Relaxed structures: Au3Cd

One point defect at a time was put into Au3Cd: Cd vacancy; Au vacancy; O interstitial. The perfect cell has 32 atoms. Its lattice was held, and the atoms relaxed.

A neutral Cd vacancy in Au3Cd (Pm-3m), 32-atom cell, relaxed in PBE (Quantum ESPRESSO):
{"group": "Pm-3m", "cell": {"a": 8.4}, "sites": [["Au", "12i", 0, 0.2449, 0.2449], ["Au", "12j", 0.2492, 0.2492, 0.5], ["Cd", "1b", 0.5, 0.5, 0.5], ["Cd", "3c", 0, 0.5, 0.5], ["Cd", "3d", 0, 0, 0.5]]}

A neutral Au vacancy in Au3Cd (Pm-3m), 32-atom cell, relaxed in PBE (Quantum ESPRESSO):
{"group": "P4/mmm", "cell": {"a": 8.4, "c": 8.4}, "sites": [["Au", "1b", 0, 0, 0.5], ["Au", "1c", 0.5, 0.5, 0], ["Au", "1d", 0.5, 0.5, 0.5], ["Au", "2e", 0, 0.5, 0.5], ["Au", "2f", 0, 0.5, 0], ["Au", "8s", 0, 0.2468, 0.2494], ["Au", "8t", 0.2498, 0.5, 0.2477], ["Cd", "4j", 0.2397, 0.2397, 0], ["Cd", "4k", 0.2505, 0.2505, 0.5]]}

A neutral O interstitial in Au3Cd (Pm-3m), 32-atom cell, relaxed in PBE (Quantum ESPRESSO):
{"group": "R3m", "cell": {"a": 11.879, "c": 14.549}, "sites": [["Au", "9b", 0.0831, 0.1663, 0.6651], ["Au", "9b", 0.0844, 0.1688, 0.1646], ["Au", "9b", 0.1665, 0.0833, 0.3273], ["Au", "9b", 0.2018, 0.1009, 0.8244], ["Au", "18c", 0.0838, 0.4157, 0.6641], ["Au", "18c", 0.0912, 0.4183, 0.1622], ["Cd", "3a", 0, 0, 0.013], ["Cd", "3a", 0, 0, 0.4976], ["Cd", "9b", 0.0023, 0.5012, 0.9928], ["Cd", "9b", 0.0032, 0.5016, 0.4977], ["O", "3a", 0, 0, 0.8657]]}
